Relaxed structures: Na2AcYS4

Hydrostatic pressure was applied to Na2AcYS4. The atoms and the lattice relaxed at each pressure.

Na2AcYS4 (P2/m), relaxed in PBEsol (our DFT code):
{"group": "P2/m", "cell": {"a": 7.016, "b": 4.126, "c": 7.177, "beta": 109.94}, "sites": [["Ac", "1g", 0.5, 0, 0.5], ["Na", "1a", 0, 0, 0], ["Na", "1f", 0, 0.5, 0.5], ["S", "2m", 0.2702, 0, 0.7726], ["S", "2n", 0.2619, 0.5, 0.2339], ["Y", "1e", 0.5, 0.5, 0]]}

Na2AcYS4 (P2/m), relaxed in r2SCAN+SOC (our DFT code):
{"group": "P2/m", "cell": {"a": 7.077, "b": 4.163, "c": 7.244, "beta": 109.95}, "sites": [["Ac", "1g", 0.5, 0, 0.5], ["Na", "1a", 0, 0, 0], ["Na", "1f", 0, 0.5, 0.5], ["S", "2m", 0.2691, 0, 0.772], ["S", "2n", 0.2612, 0.5, 0.2339], ["Y", "1e", 0.5, 0.5, 0]]}

Na2AcYS4 (P2/m), relaxed in MS-PBEl (VASP):
{"group": "P2/m", "cell": {"a": 7.18, "b": 4.181, "c": 7.263, "beta": 109.7}, "sites": [["Ac", "1g", 0.5, 0, 0.5], ["Na", "1a", 0, 0, 0], ["Na", "1f", 0, 0.5, 0.5], ["S", "2m", 0.2723, 0, 0.7722], ["S", "2n", 0.2653, 0.5, 0.2367], ["Y", "1e", 0.5, 0.5, 0]]}

Na2AcYS4 (P2/m), at 1.5 GPa, relaxed in HSE06 (our DFT code):
{"group": "P2/m", "cell": {"a": 6.974, "b": 4.127, "c": 7.178, "beta": 110.06}, "sites": [["Ac", "1g", 0.5, 0, 0.5], ["Na", "1a", 0, 0, 0], ["Na", "1f", 0, 0.5, 0.5], ["S", "2m", 0.2668, 0, 0.7713], ["S", "2n", 0.2591, 0.5, 0.2333], ["Y", "1e", 0.5, 0.5, 0]]}

Na2AcYS4 (P2/m), at 1.5 GPa, relaxed in PBEsol (our DFT code):
{"group": "P2/m", "cell": {"a": 6.888, "b": 4.094, "c": 7.126, "beta": 110.13}, "sites": [["Ac", "1g", 0.5, 0, 0.5], ["Na", "1a", 0, 0, 0], ["Na", "1f", 0, 0.5, 0.5], ["S", "2m", 0.2659, 0, 0.7712], ["S", "2n", 0.2576, 0.5, 0.2325], ["Y", "1e", 0.5, 0.5, 0]]}

Na2AcYS4 (P2/m), at 1.5 GPa, relaxed in r2SCAN (our DFT code):
{"group": "P2/m", "cell": {"a": 6.954, "b": 4.133, "c": 7.194, "beta": 110.13}, "sites": [["Ac", "1g", 0.5, 0, 0.5], ["Na", "1a", 0, 0, 0], ["Na", "1f", 0, 0.5, 0.5], ["S", "2m", 0.265, 0, 0.7709], ["S", "2n", 0.257, 0.5, 0.2325], ["Y", "1e", 0.5, 0.5, 0]]}

Na2AcYS4 (P2/m), at 1.5 GPa, relaxed in r2SCAN+SOC (our DFT code):
{"group": "P2/m", "cell": {"a": 6.953, "b": 4.131, "c": 7.191, "beta": 110.12}, "sites": [["Ac", "1g", 0.5, 0, 0.5], ["Na", "1a", 0, 0, 0], ["Na", "1f", 0, 0.5, 0.5], ["S", "2m", 0.265, 0, 0.7708], ["S", "2n", 0.2571, 0.5, 0.2326], ["Y", "1e", 0.5, 0.5, 0]]}

Na2AcYS4 (P2/m), at 1.5 GPa, relaxed in MS-PBEl (VASP):
{"group": "P2/m", "cell": {"a": 7.01, "b": 4.144, "c": 7.216, "beta": 109.92}, "sites": [["Ac", "1g", 0.5, 0, 0.5], ["Na", "1a", 0, 0, 0], ["Na", "1f", 0, 0.5, 0.5], ["S", "2m", 0.2674, 0, 0.7707], ["S", "2n", 0.2603, 0.5, 0.2353], ["Y", "1e", 0.5, 0.5, 0]]}

Na2AcYS4 (P2/m), at 3 GPa, relaxed in HSE06 (our DFT code):
{"group": "P2/m", "cell": {"a": 6.864, "b": 4.099, "c": 7.132, "beta": 110.22}, "sites": [["Ac", "1g", 0.5, 0, 0.5], ["Na", "1a", 0, 0, 0], ["Na", "1f", 0, 0.5, 0.5], ["S", "2m", 0.2632, 0, 0.7702], ["S", "2n", 0.2554, 0.5, 0.2322], ["Y", "1e", 0.5, 0.5, 0]]}

Na2AcYS4 (P2/m), at 3 GPa, relaxed in PBEsol (our DFT code):
{"group": "P2/m", "cell": {"a": 6.778, "b": 4.068, "c": 7.084, "beta": 110.31}, "sites": [["Ac", "1g", 0.5, 0, 0.5], ["Na", "1a", 0, 0, 0], ["Na", "1f", 0, 0.5, 0.5], ["S", "2m", 0.2622, 0, 0.77], ["S", "2n", 0.2539, 0.5, 0.2314], ["Y", "1e", 0.5, 0.5, 0]]}

Na2AcYS4 (P2/m), at 3 GPa, relaxed in r2SCAN (our DFT code):
{"group": "P2/m", "cell": {"a": 6.847, "b": 4.105, "c": 7.149, "beta": 110.29}, "sites": [["Ac", "1g", 0.5, 0, 0.5], ["Na", "1a", 0, 0, 0], ["Na", "1f", 0, 0.5, 0.5], ["S", "2m", 0.2615, 0, 0.7697], ["S", "2n", 0.2535, 0.5, 0.2314], ["Y", "1e", 0.5, 0.5, 0]]}

Na2AcYS4 (P2/m), at 3 GPa, relaxed in r2SCAN+SOC (our DFT code):
{"group": "P2/m", "cell": {"a": 6.847, "b": 4.103, "c": 7.146, "beta": 110.28}, "sites": [["Ac", "1g", 0.5, 0, 0.5], ["Na", "1a", 0, 0, 0], ["Na", "1f", 0, 0.5, 0.5], ["S", "2m", 0.2615, 0, 0.7696], ["S", "2n", 0.2536, 0.5, 0.2315], ["Y", "1e", 0.5, 0.5, 0]]}

Na2AcYS4 (P2/m), at 3 GPa, relaxed in MS-PBEl (VASP):
{"group": "P2/m", "cell": {"a": 6.905, "b": 4.119, "c": 7.169, "beta": 110.23}, "sites": [["Ac", "1g", 0.5, 0, 0.5], ["Na", "1a", 0, 0, 0], ["Na", "1f", 0, 0.5, 0.5], ["S", "2m", 0.2638, 0, 0.7692], ["S", "2n", 0.2569, 0.5, 0.2338], ["Y", "1e", 0.5, 0.5, 0]]}

Na2AcYS4 (P2/m), at 4.5 GPa, relaxed in HSE06 (our DFT code):
{"group": "P2/m", "cell": {"a": 6.767, "b": 4.075, "c": 7.093, "beta": 110.38}, "sites": [["Ac", "1g", 0.5, 0, 0.5], ["Na", "1a", 0, 0, 0], ["Na", "1f", 0, 0.5, 0.5], ["S", "2m", 0.2601, 0, 0.7692], ["S", "2n", 0.2523, 0.5, 0.2312], ["Y", "1e", 0.5, 0.5, 0]]}

Na2AcYS4 (P2/m), at 4.5 GPa, relaxed in PBEsol (our DFT code):
{"group": "P2/m", "cell": {"a": 6.68, "b": 4.045, "c": 7.048, "beta": 110.48}, "sites": [["Ac", "1g", 0.5, 0, 0.5], ["Na", "1a", 0, 0, 0], ["Na", "1f", 0, 0.5, 0.5], ["S", "2m", 0.259, 0, 0.769], ["S", "2n", 0.2508, 0.5, 0.2303], ["Y", "1e", 0.5, 0.5, 0]]}

Na2AcYS4 (P2/m), at 4.5 GPa, relaxed in r2SCAN (our DFT code):
{"group": "P2/m", "cell": {"a": 6.754, "b": 4.081, "c": 7.11, "beta": 110.44}, "sites": [["Ac", "1g", 0.5, 0, 0.5], ["Na", "1a", 0, 0, 0], ["Na", "1f", 0, 0.5, 0.5], ["S", "2m", 0.2584, 0, 0.7687], ["S", "2n", 0.2505, 0.5, 0.2304], ["Y", "1e", 0.5, 0.5, 0]]}

Na2AcYS4 (P2/m), at 4.5 GPa, relaxed in r2SCAN+SOC (our DFT code):
{"group": "P2/m", "cell": {"a": 6.754, "b": 4.079, "c": 7.107, "beta": 110.42}, "sites": [["Ac", "1g", 0.5, 0, 0.5], ["Na", "1a", 0, 0, 0], ["Na", "1f", 0, 0.5, 0.5], ["S", "2m", 0.2584, 0, 0.7686], ["S", "2n", 0.2506, 0.5, 0.2306], ["Y", "1e", 0.5, 0.5, 0]]}

Na2AcYS4 (P2/m), at 4.5 GPa, relaxed in MS-PBEl (VASP):
{"group": "P2/m", "cell": {"a": 6.82, "b": 4.093, "c": 7.124, "beta": 110.36}, "sites": [["Ac", "1g", 0.5, 0, 0.5], ["Na", "1a", 0, 0, 0], ["Na", "1f", 0, 0.5, 0.5], ["S", "2m", 0.2609, 0, 0.7683], ["S", "2n", 0.2539, 0.5, 0.2328], ["Y", "1e", 0.5, 0.5, 0]]}

Na2AcYS4 (P2/m), at 6 GPa, relaxed in HSE06 (our DFT code):
{"group": "P2/m", "cell": {"a": 6.68, "b": 4.053, "c": 7.058, "beta": 110.52}, "sites": [["Ac", "1g", 0.5, 0, 0.5], ["Na", "1a", 0, 0, 0], ["Na", "1f", 0, 0.5, 0.5], ["S", "2m", 0.2573, 0, 0.7683], ["S", "2n", 0.2495, 0.5, 0.2303], ["Y", "1e", 0.5, 0.5, 0]]}

Na2AcYS4 (P2/m), at 6 GPa, relaxed in PBEsol (our DFT code):
{"group": "P2/m", "cell": {"a": 6.592, "b": 4.025, "c": 7.016, "beta": 110.64}, "sites": [["Ac", "1g", 0.5, 0, 0.5], ["Na", "1a", 0, 0, 0], ["Na", "1f", 0, 0.5, 0.5], ["S", "2m", 0.2561, 0, 0.768], ["S", "2n", 0.2481, 0.5, 0.2295], ["Y", "1e", 0.5, 0.5, 0]]}

Na2AcYS4 (P2/m), at 6 GPa, relaxed in r2SCAN (our DFT code):
{"group": "P2/m", "cell": {"a": 6.67, "b": 4.06, "c": 7.076, "beta": 110.58}, "sites": [["Ac", "1g", 0.5, 0, 0.5], ["Na", "1a", 0, 0, 0], ["Na", "1f", 0, 0.5, 0.5], ["S", "2m", 0.2557, 0, 0.7678], ["S", "2n", 0.2479, 0.5, 0.2296], ["Y", "1e", 0.5, 0.5, 0]]}

Na2AcYS4 (P2/m), at 6 GPa, relaxed in r2SCAN+SOC (our DFT code):
{"group": "P2/m", "cell": {"a": 6.67, "b": 4.057, "c": 7.073, "beta": 110.56}, "sites": [["Ac", "1g", 0.5, 0, 0.5], ["Na", "1a", 0, 0, 0], ["Na", "1f", 0, 0.5, 0.5], ["S", "2m", 0.2557, 0, 0.7677], ["S", "2n", 0.248, 0.5, 0.2298], ["Y", "1e", 0.5, 0.5, 0]]}

Na2AcYS4 (P2/m), at 6 GPa, relaxed in MS-PBEl (VASP):
{"group": "P2/m", "cell": {"a": 6.744, "b": 4.068, "c": 7.078, "beta": 110.43}, "sites": [["Ac", "1g", 0.5, 0, 0.5], ["Na", "1a", 0, 0, 0], ["Na", "1f", 0, 0.5, 0.5], ["S", "2m", 0.2583, 0, 0.7676], ["S", "2n", 0.2512, 0.5, 0.232], ["Y", "1e", 0.5, 0.5, 0]]}
